Relaxed structures: ErIrSi3

A uniaxial stress strained ErIrSi3 along [001]. Positive strain is tensile. The atoms and the rest of the lattice relaxed, so that the only stress is the imposed one.

ErIrSi3 (I4mm), -1.6% uniaxial strain along [001], spin-polarized, relaxed in PBEsol (VASP):
{"group": "I4mm", "cell": {"a": 4.16, "c": 9.64}, "sites": [["Er", "2a", 0, 0, 0.0013], ["Ir", "2a", 0, 0, 0.6537], ["Si", "2a", 0, 0, 0.415], ["Si", "4b", 0, 0.5, 0.2662]]}

ErIrSi3 (I4mm), -1.6% uniaxial strain along [001], spin-polarized, relaxed in r2SCAN (VASP):
{"group": "I4mm", "cell": {"a": 4.181, "c": 9.673}, "sites": [["Er", "2a", 0, 0, 0.001], ["Ir", "2a", 0, 0, 0.6541], ["Si", "2a", 0, 0, 0.4151], ["Si", "4b", 0, 0.5, 0.2661]]}

ErIrSi3 (I4mm), -0.8% uniaxial strain along [001], spin-polarized, relaxed in PBEsol (VASP):
{"group": "I4mm", "cell": {"a": 4.146, "c": 9.719}, "sites": [["Er", "2a", 0, 0, 0.0004], ["Ir", "2a", 0, 0, 0.6534], ["Si", "2a", 0, 0, 0.4159], ["Si", "4b", 0, 0.5, 0.2663]]}

ErIrSi3 (I4mm), -0.8% uniaxial strain along [001], spin-polarized, relaxed in r2SCAN (VASP):
{"group": "I4mm", "cell": {"a": 4.169, "c": 9.752}, "sites": [["Er", "2a", 0, 0, 0.0002], ["Ir", "2a", 0, 0, 0.6539], ["Si", "2a", 0, 0, 0.4159], ["Si", "4b", 0, 0.5, 0.2662]]}

ErIrSi3 (I4mm), +0.8% uniaxial strain along [001], spin-polarized, relaxed in PBEsol (VASP):
{"group": "I4mm", "cell": {"a": 4.123, "c": 9.875}, "sites": [["Er", "2a", 0, 0, 0.9988], ["Ir", "2a", 0, 0, 0.6529], ["Si", "2a", 0, 0, 0.4176], ["Si", "4b", 0, 0.5, 0.2665]]}

ErIrSi3 (I4mm), +0.8% uniaxial strain along [001], spin-polarized, relaxed in r2SCAN (VASP):
{"group": "I4mm", "cell": {"a": 4.146, "c": 9.909}, "sites": [["Er", "2a", 0, 0, 0.9987], ["Ir", "2a", 0, 0, 0.6534], ["Si", "2a", 0, 0, 0.4176], ["Si", "4b", 0, 0.5, 0.2663]]}

ErIrSi3 (I4mm), +1.6% uniaxial strain along [001], spin-polarized, relaxed in PBEsol (VASP):
{"group": "I4mm", "cell": {"a": 4.111, "c": 9.954}, "sites": [["Er", "2a", 0, 0, 0.9981], ["Ir", "2a", 0, 0, 0.6526], ["Si", "2a", 0, 0, 0.4184], ["Si", "4b", 0, 0.5, 0.2666]]}

ErIrSi3 (I4mm), +1.6% uniaxial strain along [001], spin-polarized, relaxed in r2SCAN (VASP):
{"group": "I4mm", "cell": {"a": 4.135, "c": 9.987}, "sites": [["Er", "2a", 0, 0, 0.9981], ["Ir", "2a", 0, 0, 0.6531], ["Si", "2a", 0, 0, 0.4183], ["Si", "4b", 0, 0.5, 0.2664]]}

ErIrSi3 (I4mm), +1.6% uniaxial strain along [001], other dimensions held, spin-polarized, relaxed in PBEsol (VASP):
{"group": "I4mm", "cell": {"a": 4.134, "c": 9.954}, "sites": [["Er", "2a", 0, 0, 0.9982], ["Ir", "2a", 0, 0, 0.6531], ["Si", "2a", 0, 0, 0.4184], ["Si", "4b", 0, 0.5, 0.2663]]}

ErIrSi3 (I4mm), +1.6% uniaxial strain along [001], other dimensions held, spin-polarized, relaxed in r2SCAN (VASP):
{"group": "I4mm", "cell": {"a": 4.157, "c": 9.987}, "sites": [["Er", "2a", 0, 0, 0.9981], ["Ir", "2a", 0, 0, 0.6536], ["Si", "2a", 0, 0, 0.4184], ["Si", "4b", 0, 0.5, 0.2661]]}
